Relaxed structures: LiMgSeCl

In LiMgSeCl, every Mg atom was replaced by Ca, Zn or Cd. Each began in the structure of LiMgSeCl, and the atoms and the lattice relaxed within its symmetry.

LiMgSeCl (R3m), relaxed in PBEsol (GPAW):
{"group": "R3m", "cell": {"a": 4.128, "c": 19.565}, "sites": [["Cl", "3a", 0, 0, 0.6273], ["Li", "3a", 0, 0, 0.9992], ["Mg", "3a", 0, 0, 0.5018], ["Se", "3a", 0, 0, 0.1274]]}

LiCaSeCl (R3m), unstable to distortion according to a learned potential, relaxed in PBEsol (GPAW):
{"group": "R3m", "cell": {"a": 4.421, "c": 20.768}, "sites": [["Ca", "3a", 0, 0, 0.5016], ["Cl", "3a", 0, 0, 0.6314], ["Li", "3a", 0, 0, 0.0018], ["Se", "3a", 0, 0, 0.121]]}

LiZnSeCl (R3m), relaxed in PBEsol (GPAW):
{"group": "R3m", "cell": {"a": 3.967, "c": 19.327}, "sites": [["Cl", "3a", 0, 0, 0.3736], ["Li", "3a", 0, 0, 0.0016], ["Se", "3a", 0, 0, 0.8697], ["Zn", "3a", 0, 0, 0.4992]]}

LiCdSeCl (R3m), relaxed in PBEsol (GPAW) (doubtful: two programs disagree under PBEsol):
{"group": "R3m", "cell": {"a": 4.216, "c": 19.801}, "sites": [["Cd", "3a", 0, 0, 0.5001], ["Cl", "3a", 0, 0, 0.633], ["Li", "3a", 0, 0, 0.9969], ["Se", "3a", 0, 0, 0.1258]]}

LiCdSeCl (R3m), held on the lattice of LiMgSeCl, relaxed in r2SCAN (VASP):
{"group": "R3m", "cell": {"a": 4.127, "c": 19.589}, "sites": [["Cd", "3a", 0, 0, 0.5017], ["Cl", "3a", 0, 0, 0.635], ["Li", "3a", 0, 0, 0.9963], ["Se", "3a", 0, 0, 0.1228]]}

LiCdSeCl (R3m), held on the lattice of LiMgSeCl, relaxed in PBEsol (GPAW):
{"group": "R3m", "cell": {"a": 4.128, "c": 19.565}, "sites": [["Cd", "3a", 0, 0, 0.5016], ["Cl", "3a", 0, 0, 0.6343], ["Li", "3a", 0, 0, 0.996], ["Se", "3a", 0, 0, 0.1239]]}
